Relaxed structures: CaTa2O6

In CaTa2O6, every Ca atom was replaced by Cd or Ba. Each began in the structure of CaTa2O6, and the atoms and the lattice relaxed within its symmetry.

CaTa2O6 (C2/m), relaxed in HSE06 (VASP):
{"group": "C2/m", "cell": {"a": 9.996, "b": 3.822, "c": 7.277, "beta": 116.19}, "sites": [["Ca", "2a", 0, 0, 0], ["O", "4i", 0.0164, 0, 0.6851], ["O", "4i", 0.1638, 0.5, 0.1254], ["O", "4i", 0.2006, 0.5, 0.5655], ["Ta", "4i", 0.178, 0, 0.6234]]}

CaTa2O6 (C2/m), relaxed in PBEsol (VASP):
{"group": "C2/m", "cell": {"a": 9.975, "b": 3.817, "c": 7.236, "beta": 116.34}, "sites": [["Ca", "2a", 0, 0, 0], ["O", "4i", 0.0152, 0, 0.6864], ["O", "4i", 0.1618, 0.5, 0.1206], ["O", "4i", 0.2005, 0.5, 0.5658], ["Ta", "4i", 0.1781, 0, 0.6244]]}

CaTa2O6 (C2/m), relaxed in vdW-DF-C09 (SIESTA):
{"group": "C2/m", "cell": {"a": 9.94, "b": 3.813, "c": 7.191, "beta": 116.11}, "sites": [["Ca", "2a", 0, 0, 0], ["O", "4i", 0.0136, 0, 0.6863], ["O", "4i", 0.1629, 0.5, 0.1154], ["O", "4i", 0.2004, 0.5, 0.5664], ["Ta", "4i", 0.1785, 0, 0.6274]]}

CdTa2O6 (C2/m), relaxed in HSE06 (VASP):
{"group": "C2/m", "cell": {"a": 9.989, "b": 3.797, "c": 7.105, "beta": 115.89}, "sites": [["Cd", "2a", 0, 0, 0], ["O", "4i", 0.0156, 0, 0.6892], ["O", "4i", 0.1616, 0.5, 0.1179], ["O", "4i", 0.199, 0.5, 0.5643], ["Ta", "4i", 0.1787, 0, 0.6275]]}

CdTa2O6 (C2/m), relaxed in vdW-DF-C09 (SIESTA):
{"group": "C2/m", "cell": {"a": 9.951, "b": 3.788, "c": 7.023, "beta": 115.75}, "sites": [["Cd", "2a", 0, 0, 0], ["O", "4i", 0.0126, 0, 0.6896], ["O", "4i", 0.1615, 0.5, 0.1077], ["O", "4i", 0.1987, 0.5, 0.5649], ["Ta", "4i", 0.1791, 0, 0.6314]]}

BaTa2O6 (C2/m), relaxed in HSE06 (VASP):
{"group": "C2/m", "cell": {"a": 9.991, "b": 3.901, "c": 7.881, "beta": 113.01}, "sites": [["Ba", "2a", 0, 0, 0], ["O", "4i", 0.0084, 0, 0.664], ["O", "4i", 0.1884, 0.5, 0.1591], ["O", "4i", 0.1979, 0.5, 0.5598], ["Ta", "4i", 0.1727, 0, 0.6079]]}

BaTa2O6 (C2/m), relaxed in PBEsol (VASP):
{"group": "C2/m", "cell": {"a": 9.946, "b": 3.9, "c": 7.832, "beta": 113.07}, "sites": [["Ba", "2a", 0, 0, 0], ["O", "4i", 0.0072, 0, 0.6654], ["O", "4i", 0.1864, 0.5, 0.1547], ["O", "4i", 0.1976, 0.5, 0.5607], ["Ta", "4i", 0.1731, 0, 0.6089]]}

BaTa2O6 (C2/m), relaxed in vdW-DF-C09 (SIESTA):
{"group": "C2/m", "cell": {"a": 9.828, "b": 3.898, "c": 7.805, "beta": 111.89}, "sites": [["Ba", "2a", 0, 0, 0], ["O", "4i", 0.0026, 0, 0.6637], ["O", "4i", 0.1915, 0.5, 0.151], ["O", "4i", 0.1966, 0.5, 0.5614], ["Ta", "4i", 0.173, 0, 0.612]]}
